Relaxed structures: CoPt3

The amount of Nb in CoPt3 was varied, by putting it in place of one Co atom in cells of 36 and 16 atoms. In each cell the atoms and the lattice relaxed.

Nb substituting for Co in CoPt3 (Pm-3m), 11.1% Nb, spin-polarized, relaxed in PBEsol:
{"group": "R-3", "cell": {"a": 9.423, "c": 19.968}, "sites": [["Co", "6c", 0, 0, 0.3334], ["Co", "18f", 0.0006, 0.3321, 0.5564], ["Nb", "3a", 0, 0, 0], ["Pt", "9e", 0, 0.5, 0], ["Pt", "18f", 0.0007, 0.8325, 0.8881], ["Pt", "18f", 0.001, 0.8341, 0.2224], ["Pt", "18f", 0.0011, 0.1669, 0.4446], ["Pt", "18f", 0.0016, 0.5012, 0.3333]]}

Nb substituting for Co in CoPt3 (Pm-3m), 11.1% Nb, spin-polarized, relaxed in HSE06:
{"group": "R-3", "cell": {"a": 9.534, "c": 20.213}, "sites": [["Co", "6c", 0, 0, 0.3332], ["Co", "18f", 0.0003, 0.6681, 0.444], ["Nb", "3a", 0, 0, 0], ["Pt", "9e", 0, 0.5, 0], ["Pt", "18f", 0, 0.1664, 0.4443], ["Pt", "18f", 0.0002, 0.5004, 0.3335], ["Pt", "18f", 0.0003, 0.1668, 0.1111], ["Pt", "18f", 0.0004, 0.1669, 0.7778]]}

Nb substituting for Co in CoPt3 (Pm-3m), 25% Nb, spin-polarized, relaxed in PBEsol:
{"group": "Im-3m", "cell": {"a": 7.728}, "sites": [["Co", "6b", 0, 0, 0.5], ["Nb", "2a", 0, 0, 0], ["Pt", "24h", 0, 0.2509, 0.2509]]}

Nb substituting for Co in CoPt3 (Pm-3m), 25% Nb, spin-polarized, relaxed in HSE06 (doubtful):
{"group": "Im-3m", "cell": {"a": 7.805}, "sites": [["Co", "6b", 0, 0, 0.5], ["Nb", "2a", 0, 0, 0], ["Pt", "24h", 0, 0.2498, 0.2498]]}
